Relaxed structures: NbI5

Hydrostatic pressure was applied to NbI5. The atoms and the lattice relaxed at each pressure.

NbI5 (P-1), relaxed in r2SCAN+D3(BJ) (VASP):
{"group": "P-1", "cell": {"a": 7.061, "b": 7.653, "c": 10.39, "alpha": 108.96, "beta": 90.98, "gamma": 116.25}, "sites": [["I", "2i", 0.0762, 0.8138, 0.5595], ["I", "2i", 0.1264, 0.6124, 0.8501], ["I", "2i", 0.2465, 0.1885, 0.9545], ["I", "2i", 0.3152, 0.0059, 0.2509], ["I", "2i", 0.4585, 0.5899, 0.3356], ["Nb", "2i", 0.1066, 0.2229, 0.2235]]}

NbI5 (P-1), relaxed in rev-vdW-DF2 (VASP):
{"group": "P-1", "cell": {"a": 6.997, "b": 7.577, "c": 10.289, "alpha": 108.96, "beta": 90.91, "gamma": 116.36}, "sites": [["I", "2i", 0.0754, 0.8118, 0.5553], ["I", "2i", 0.1291, 0.6101, 0.8505], ["I", "2i", 0.2494, 0.1916, 0.9534], ["I", "2i", 0.3196, 0.0038, 0.2501], ["I", "2i", 0.4644, 0.5958, 0.3383], ["Nb", "2i", 0.1075, 0.2236, 0.2237]]}

NbI5 (P-1), at 2 GPa, relaxed in r2SCAN+D3(BJ) (VASP):
{"group": "P-1", "cell": {"a": 6.791, "b": 7.384, "c": 10.057, "alpha": 108.85, "beta": 90.68, "gamma": 116.52}, "sites": [["I", "2i", 0.0764, 0.8089, 0.5502], ["I", "2i", 0.1311, 0.6051, 0.8508], ["I", "2i", 0.2592, 0.1975, 0.9519], ["I", "2i", 0.3245, 0.0003, 0.2501], ["I", "2i", 0.472, 0.6032, 0.3434], ["Nb", "2i", 0.1086, 0.2247, 0.2243]]}

NbI5 (P-1), at 2 GPa, relaxed in rev-vdW-DF2 (VASP):
{"group": "P-1", "cell": {"a": 6.752, "b": 7.331, "c": 9.973, "alpha": 108.88, "beta": 90.57, "gamma": 116.69}, "sites": [["I", "2i", 0.0757, 0.8071, 0.5467], ["I", "2i", 0.1335, 0.6039, 0.8516], ["I", "2i", 0.2621, 0.2006, 0.9507], ["I", "2i", 0.3279, 0.9986, 0.2489], ["I", "2i", 0.4763, 0.6076, 0.3458], ["Nb", "2i", 0.1087, 0.2244, 0.2237]]}

NbI5 (P-1), at 4 GPa, relaxed in r2SCAN+D3(BJ) (VASP):
{"group": "P-1", "cell": {"a": 6.648, "b": 7.235, "c": 9.853, "alpha": 108.86, "beta": 90.49, "gamma": 116.68}, "sites": [["I", "2i", 0.0765, 0.8064, 0.5451], ["I", "2i", 0.134, 0.602, 0.8516], ["I", "2i", 0.2662, 0.2027, 0.9502], ["I", "2i", 0.3295, 0.9972, 0.249], ["I", "2i", 0.4783, 0.6096, 0.3477], ["Nb", "2i", 0.1089, 0.2245, 0.2239]]}

NbI5 (P-1), at 4 GPa, relaxed in rev-vdW-DF2 (VASP):
{"group": "P-1", "cell": {"a": 6.618, "b": 7.191, "c": 9.774, "alpha": 108.92, "beta": 90.37, "gamma": 116.86}, "sites": [["I", "2i", 0.0758, 0.8046, 0.542], ["I", "2i", 0.1361, 0.6012, 0.8523], ["I", "2i", 0.2691, 0.2059, 0.9489], ["I", "2i", 0.3325, 0.9956, 0.2477], ["I", "2i", 0.482, 0.6134, 0.3501], ["Nb", "2i", 0.1089, 0.2236, 0.2228]]}

NbI5 (P-1), at 6 GPa, relaxed in r2SCAN+D3(BJ) (VASP):
{"group": "P-1", "cell": {"a": 6.548, "b": 7.128, "c": 9.696, "alpha": 108.89, "beta": 90.35, "gamma": 116.81}, "sites": [["I", "2i", 0.0765, 0.8047, 0.5417], ["I", "2i", 0.1361, 0.6002, 0.8522], ["I", "2i", 0.2711, 0.2066, 0.9488], ["I", "2i", 0.3328, 0.995, 0.2481], ["I", "2i", 0.4824, 0.6137, 0.3508], ["Nb", "2i", 0.1089, 0.2237, 0.2231]]}

NbI5 (P-1), at 8 GPa, relaxed in r2SCAN+D3(BJ) (VASP):
{"group": "P-1", "cell": {"a": 6.471, "b": 7.043, "c": 9.566, "alpha": 108.94, "beta": 90.24, "gamma": 116.92}, "sites": [["I", "2i", 0.0765, 0.8032, 0.539], ["I", "2i", 0.1378, 0.5991, 0.8528], ["I", "2i", 0.2747, 0.2096, 0.9476], ["I", "2i", 0.3355, 0.9934, 0.2473], ["I", "2i", 0.4855, 0.6169, 0.3532], ["Nb", "2i", 0.1089, 0.2229, 0.2222]]}

NbI5 (P-1), at 8 GPa, relaxed in rev-vdW-DF2 (VASP):
{"group": "P-1", "cell": {"a": 6.451, "b": 7.009, "c": 9.488, "alpha": 109.04, "beta": 90.07, "gamma": 117.13}, "sites": [["I", "2i", 0.0756, 0.8014, 0.5365], ["I", "2i", 0.1397, 0.5988, 0.8535], ["I", "2i", 0.2787, 0.2134, 0.9459], ["I", "2i", 0.3378, 0.9916, 0.246], ["I", "2i", 0.4878, 0.6193, 0.3557], ["Nb", "2i", 0.108, 0.2201, 0.2194]]}
